Monoclinic Pb3Zr2TiO9 from first principles

The starting structure is that of PbZrO3 (Amm2), with 1/3 of the Zr replaced by Ti in one ordered arrangement.

Method
We optimised the atoms and lattice with plane-wave PBEsol in Quantum ESPRESSO, keeping the symmetry. We then ran the hybrid HSEsol (VASP) on the result. For comparison we relaxed it with the machine-learned potential SevenNet-0+D3(BJ).

Computing times, on virtual CPUs of a shared server
Method | k-points | One run
PBEsol (Quantum ESPRESSO) | 6×6×2 | 3.3 min on 8 CPUs
r2SCAN+rVV10 (VASP) | 6×6×2 | not given
HSEsol (VASP) | 3×3×1 | not given
SevenNet-0+D3(BJ) | n/a | under 1 s on 1 CPU
One run is the wall time to compute the 15-atom cell from scratch, at fixed geometry with those k-points, plus any analysis of its bands, orbitals and charges, which differs between methods.

The HSEsol k-mesh misses a band edge, which was reached by a step of 0.71 eV along the PBEsol bands. Spin-orbit coupling is left out of the properties listed below, though the crystal holds Pb.

Structure
The crystal is monoclinic (Pm). Its primitive cell in extended XYZ format, in Å:
15
Lattice="4.2174 0 -0.0011 0 4.0513 0 -0.2373 0 12.1628" pbc="T T T"
O -0.063 2.026 9.962
O 2.42 2.026 0.017
O 2.214 0 9.99
O 0.003 2.026 5.828
O 2.212 2.026 8.003
O 2.266 0 5.8
O 0.225 2.026 1.88
O 2.316 2.026 3.812
O 2.319 0 1.887
Ti 1.998 2.026 1.974
Zr 1.917 2.026 10.139
Zr 1.986 2.026 5.978
Pb 3.817 0 8.224
Pb 3.877 0 4.033
Pb 3.96 0 0.221

Properties
Property | PBEsol | HSEsol | SevenNet-0+D3(BJ)
Band gap (eV) | 2.50 | 3.80 | n/a
Formation energy (eV/atom) | −2.495 | n/a | −2.467
Volume per atom (Å³) | 13.85 | n/a | 14.28
Harmonic-mean electron mass (m_e) | 0.335 | n/a | n/a

In PBEsol the gap is indirect; the valence edge is mainly O p and Pb s; the conduction edge is mainly Pb p.

Stability
At 0 K, SevenNet-0+D3(BJ) finds it unstable, with imaginary vibration at the zone centre (down to 73i cm⁻¹).